Relaxed structures: Ga2Al6N6AsP

A uniaxial stress strained Ga2Al6N6AsP along [100]. Positive strain is tensile. Indices refer to the conventional cell of the ordered crystal (Cm). The atoms and the rest of the lattice relaxed, so that the only stress is the imposed one.

Ga2Al6N6AsP (Cm), relaxed in SOGGA (VASP):
{"group": "Cm", "cell": {"a": 10.686, "b": 6.601, "c": 7.851, "beta": 132.06}, "sites": [["Al", "2a", 0.3642, 0, 0.2083], ["Al", "2a", 0.3703, 0.5, 0.213], ["Al", "4b", 0.0733, 0.2492, 0.6208], ["Al", "4b", 0.1742, 0.2509, 0.3309], ["As", "2a", 0.1073, 0.5, 0.8489], ["Ga", "2a", 0.381, 0, 0.8317], ["Ga", "2a", 0.3886, 0.5, 0.8294], ["N", "2a", 0.0346, 0.5, 0.19], ["N", "2a", 0.0378, 0, 0.1884], ["N", "4b", 0.2584, 0.251, 0.6417], ["N", "4b", 0.3574, 0.2506, 0.3305], ["P", "2a", 0.1095, 0, 0.8427]]}

Ga2Al6N6AsP (Cm), +1% uniaxial strain along [100], relaxed in r2SCAN (VASP):
{"group": "Cm", "cell": {"a": 10.799, "b": 6.605, "c": 7.905, "beta": 132.48}, "sites": [["Al", "2a", 0.3633, 0, 0.2067], ["Al", "2a", 0.3685, 0.5, 0.2111], ["Al", "4b", 0.074, 0.2482, 0.6215], ["Al", "4b", 0.1742, 0.2506, 0.3321], ["As", "2a", 0.1074, 0.5, 0.846], ["Ga", "2a", 0.3852, 0, 0.832], ["Ga", "2a", 0.3905, 0.5, 0.8293], ["N", "2a", 0.034, 0.5, 0.1906], ["N", "2a", 0.0367, 0, 0.1896], ["N", "4b", 0.2565, 0.2505, 0.6411], ["N", "4b", 0.358, 0.2506, 0.3319], ["P", "2a", 0.1088, 0, 0.8415]]}

Ga2Al6N6AsP (Cm), +1% uniaxial strain along [100], relaxed in PBEsol (VASP):
{"group": "Cm", "cell": {"a": 10.815, "b": 6.606, "c": 7.897, "beta": 132.47}, "sites": [["Al", "2a", 0.3638, 0, 0.2074], ["Al", "2a", 0.3697, 0.5, 0.2121], ["Al", "4b", 0.074, 0.2488, 0.6213], ["Al", "4b", 0.1745, 0.2507, 0.3313], ["As", "2a", 0.1067, 0.5, 0.8475], ["Ga", "2a", 0.3834, 0, 0.8318], ["Ga", "2a", 0.3901, 0.5, 0.8296], ["N", "2a", 0.0338, 0.5, 0.1898], ["N", "2a", 0.0369, 0, 0.1886], ["N", "4b", 0.2576, 0.2508, 0.6419], ["N", "4b", 0.3574, 0.2506, 0.331], ["P", "2a", 0.1086, 0, 0.842]]}

Ga2Al6N6AsP (Cm), +1% uniaxial strain along [100], relaxed in SOGGA (VASP):
{"group": "Cm", "cell": {"a": 10.793, "b": 6.591, "c": 7.875, "beta": 132.44}, "sites": [["Al", "2a", 0.3641, 0, 0.2077], ["Al", "2a", 0.3702, 0.5, 0.2125], ["Al", "4b", 0.0741, 0.2491, 0.621], ["Al", "4b", 0.1747, 0.2508, 0.3311], ["As", "2a", 0.1063, 0.5, 0.8482], ["Ga", "2a", 0.3823, 0, 0.8321], ["Ga", "2a", 0.3896, 0.5, 0.8298], ["N", "2a", 0.0339, 0.5, 0.1896], ["N", "2a", 0.037, 0, 0.1881], ["N", "4b", 0.2581, 0.251, 0.6422], ["N", "4b", 0.3572, 0.2506, 0.3306], ["P", "2a", 0.1085, 0, 0.8422]]}

Ga2Al6N6AsP (Cm), +2% uniaxial strain along [100], relaxed in r2SCAN (VASP):
{"group": "Cm", "cell": {"a": 10.906, "b": 6.597, "c": 7.931, "beta": 132.84}, "sites": [["Al", "2a", 0.3631, 0, 0.2063], ["Al", "2a", 0.3683, 0.5, 0.2107], ["Al", "4b", 0.0747, 0.2481, 0.6219], ["Al", "4b", 0.1744, 0.2506, 0.3322], ["As", "2a", 0.1066, 0.5, 0.8454], ["Ga", "2a", 0.3862, 0, 0.832], ["Ga", "2a", 0.3916, 0.5, 0.8298], ["N", "2a", 0.0333, 0.5, 0.1901], ["N", "2a", 0.0361, 0, 0.1892], ["N", "4b", 0.2563, 0.2506, 0.6416], ["N", "4b", 0.358, 0.2506, 0.3321], ["P", "2a", 0.108, 0, 0.8409]]}

Ga2Al6N6AsP (Cm), +2% uniaxial strain along [100], relaxed in PBEsol (VASP):
{"group": "Cm", "cell": {"a": 10.922, "b": 6.596, "c": 7.922, "beta": 132.84}, "sites": [["Al", "2a", 0.3638, 0, 0.207], ["Al", "2a", 0.3694, 0.5, 0.2115], ["Al", "4b", 0.0748, 0.2487, 0.6216], ["Al", "4b", 0.1748, 0.2507, 0.3315], ["As", "2a", 0.1057, 0.5, 0.8468], ["Ga", "2a", 0.3845, 0, 0.8322], ["Ga", "2a", 0.391, 0.5, 0.8299], ["N", "2a", 0.0333, 0.5, 0.1895], ["N", "2a", 0.0362, 0, 0.1883], ["N", "4b", 0.2573, 0.2508, 0.6425], ["N", "4b", 0.3573, 0.2506, 0.3311], ["P", "2a", 0.1077, 0, 0.8415]]}

Ga2Al6N6AsP (Cm), +2% uniaxial strain along [100], relaxed in SOGGA (VASP):
{"group": "Cm", "cell": {"a": 10.9, "b": 6.576, "c": 7.904, "beta": 132.8}, "sites": [["Al", "2a", 0.3643, 0, 0.2074], ["Al", "2a", 0.3701, 0.5, 0.2119], ["Al", "4b", 0.0748, 0.2489, 0.621], ["Al", "4b", 0.175, 0.2507, 0.3313], ["As", "2a", 0.1053, 0.5, 0.8476], ["Ga", "2a", 0.3832, 0, 0.8325], ["Ga", "2a", 0.3904, 0.5, 0.8302], ["N", "2a", 0.0333, 0.5, 0.1894], ["N", "2a", 0.0363, 0, 0.1879], ["N", "4b", 0.2577, 0.2509, 0.6426], ["N", "4b", 0.3571, 0.2506, 0.3307], ["P", "2a", 0.1077, 0, 0.842]]}

Ga2Al6N6AsP (Cm), +3% uniaxial strain along [100], relaxed in r2SCAN (VASP):
{"group": "Cm", "cell": {"a": 11.013, "b": 6.59, "c": 7.958, "beta": 133.21}, "sites": [["Al", "2a", 0.3631, 0, 0.2059], ["Al", "2a", 0.3682, 0.5, 0.2102], ["Al", "4b", 0.0755, 0.2483, 0.6222], ["Al", "4b", 0.1745, 0.2505, 0.3324], ["As", "2a", 0.1055, 0.5, 0.8449], ["Ga", "2a", 0.387, 0, 0.8324], ["Ga", "2a", 0.3926, 0.5, 0.8301], ["N", "2a", 0.0327, 0.5, 0.1897], ["N", "2a", 0.0355, 0, 0.1887], ["N", "4b", 0.2561, 0.2506, 0.6422], ["N", "4b", 0.3581, 0.2505, 0.3321], ["P", "2a", 0.1072, 0, 0.8404]]}

Ga2Al6N6AsP (Cm), +3% uniaxial strain along [100], relaxed in PBEsol (VASP):
{"group": "Cm", "cell": {"a": 11.029, "b": 6.579, "c": 7.955, "beta": 133.18}, "sites": [["Al", "2a", 0.3639, 0, 0.2066], ["Al", "2a", 0.3694, 0.5, 0.211], ["Al", "4b", 0.0755, 0.2485, 0.6214], ["Al", "4b", 0.175, 0.2506, 0.3317], ["As", "2a", 0.1049, 0.5, 0.8464], ["Ga", "2a", 0.3852, 0, 0.8326], ["Ga", "2a", 0.3917, 0.5, 0.8303], ["N", "2a", 0.0327, 0.5, 0.1892], ["N", "2a", 0.0356, 0, 0.188], ["N", "4b", 0.2569, 0.2508, 0.6427], ["N", "4b", 0.3574, 0.2505, 0.3313], ["P", "2a", 0.107, 0, 0.8414]]}

Ga2Al6N6AsP (Cm), +3% uniaxial strain along [100], relaxed in SOGGA (VASP):
{"group": "Cm", "cell": {"a": 11.007, "b": 6.557, "c": 7.936, "beta": 133.14}, "sites": [["Al", "2a", 0.3643, 0, 0.2068], ["Al", "2a", 0.3701, 0.5, 0.2115], ["Al", "4b", 0.0755, 0.2489, 0.6208], ["Al", "4b", 0.1752, 0.2507, 0.3316], ["As", "2a", 0.1045, 0.5, 0.8474], ["Ga", "2a", 0.384, 0, 0.8329], ["Ga", "2a", 0.3913, 0.5, 0.8307], ["N", "2a", 0.0328, 0.5, 0.189], ["N", "2a", 0.0357, 0, 0.1876], ["N", "4b", 0.2574, 0.251, 0.6428], ["N", "4b", 0.3571, 0.2505, 0.331], ["P", "2a", 0.1069, 0, 0.8418]]}

Ga2Al6N6AsP (Cm), +3% uniaxial strain along [100], other dimensions held, relaxed in r2SCAN (VASP):
{"group": "Cm", "cell": {"a": 11.013, "b": 6.614, "c": 7.987, "beta": 132.94}, "sites": [["Al", "2a", 0.363, 0, 0.2059], ["Al", "2a", 0.3681, 0.5, 0.2103], ["Al", "4b", 0.075, 0.2482, 0.622], ["Al", "4b", 0.1742, 0.2505, 0.3324], ["As", "2a", 0.1065, 0.5, 0.8454], ["Ga", "2a", 0.3868, 0, 0.8316], ["Ga", "2a", 0.3922, 0.5, 0.8292], ["N", "2a", 0.0328, 0.5, 0.1898], ["N", "2a", 0.0356, 0, 0.1891], ["N", "4b", 0.2558, 0.2505, 0.6417], ["N", "4b", 0.3586, 0.2505, 0.3328], ["P", "2a", 0.1079, 0, 0.8409]]}

Ga2Al6N6AsP (Cm), +3% uniaxial strain along [100], other dimensions held, relaxed in PBEsol (VASP):
{"group": "Cm", "cell": {"a": 11.03, "b": 6.615, "c": 7.979, "beta": 132.93}, "sites": [["Al", "2a", 0.3639, 0, 0.2067], ["Al", "2a", 0.3694, 0.5, 0.2113], ["Al", "4b", 0.075, 0.2484, 0.6212], ["Al", "4b", 0.1746, 0.2506, 0.3318], ["As", "2a", 0.1058, 0.5, 0.8467], ["Ga", "2a", 0.385, 0, 0.8317], ["Ga", "2a", 0.3912, 0.5, 0.8295], ["N", "2a", 0.0329, 0.5, 0.1894], ["N", "2a", 0.0358, 0, 0.1885], ["N", "4b", 0.2568, 0.2507, 0.6424], ["N", "4b", 0.3578, 0.2505, 0.3318], ["P", "2a", 0.1075, 0, 0.8418]]}

Ga2Al6N6AsP (Cm), +3% uniaxial strain along [100], other dimensions held, relaxed in SOGGA (VASP):
{"group": "Cm", "cell": {"a": 11.007, "b": 6.601, "c": 7.958, "beta": 132.9}, "sites": [["Al", "2a", 0.3643, 0, 0.2071], ["Al", "2a", 0.37, 0.5, 0.2117], ["Al", "4b", 0.0751, 0.2486, 0.6207], ["Al", "4b", 0.1748, 0.2506, 0.3315], ["As", "2a", 0.1053, 0.5, 0.8474], ["Ga", "2a", 0.3839, 0, 0.832], ["Ga", "2a", 0.3907, 0.5, 0.8298], ["N", "2a", 0.033, 0.5, 0.1892], ["N", "2a", 0.036, 0, 0.1881], ["N", "4b", 0.2573, 0.2508, 0.6427], ["N", "4b", 0.3575, 0.2505, 0.3314], ["P", "2a", 0.1075, 0, 0.8421]]}
